Computed properties of W2Cr2CN3 (P-6m2)

This crystal was derived from W2Mo2CN3 (P3m1; itself made from MoN by substitution) by rearranging the C and N atoms into a pattern of space group P-6m2, then replacing Mo by Cr.

PBE: plane-wave DFT (VASP), gave the structure
PET-OMat-S: machine-learned potential, relaxed for itself

Computing times, on virtual CPUs of a shared server
Method | k-points | One run
PBE (VASP) | 12×12×1 | 4.1 min on 2 CPUs
rSCAN (VASP) | 12×12×1 | 13 min on 1 CPU
PET-OMat-S | n/a | under 1 s on 1 CPU
One run is the wall time to compute the 16-atom cell from scratch, at fixed geometry with those k-points, plus any analysis of its bands, orbitals and charges, which differs between methods.

The density of states is a broadened average over interpolated bands, and can be 20% or more from the value at the Fermi level itself. The properties listed below are for a state with no moment on Cr. The formation energy's elemental references include diamond-cubic C.

Formation energy (eV/atom): PBE gives −0.253, PET-OMat-S gives −0.298
Volume per atom (Å³): PBE gives 9.30, PET-OMat-S gives 9.25
Bulk modulus (GPa): PET-OMat-S gives 341
Density of states within 0.4 eV of E_F (states/eV per atom): PBE gives 0.51

It has no band gap in PBE, and the states at the Fermi level are mainly Cr d and W d.

At 0 K, PET-OMat-S finds no imaginary vibration in a supercell of 64 atoms.

The crystal is hexagonal (P-6m2). Its primitive cell in extended XYZ format, in Å:
16
Lattice="-1.3959 -2.4177 0 2.7917 0 0 0 0 22.0364" pbc="T T T"
C 1.396 -0.806 1.488
C 1.396 -0.806 15.039
N 1.396 -0.806 12.484
N 1.396 -0.806 4.043
N 0 -1.612 6.992
N 0 -1.612 18.015
N 0 -1.612 9.535
N 0 -1.612 20.549
Cr 0 0 2.739
Cr 0 0 13.789
Cr 0 0 8.264
Cr 0 0 19.282
W 0 0 5.508
W 0 0 16.521
W 0 0 0.006
W 0 0 11.019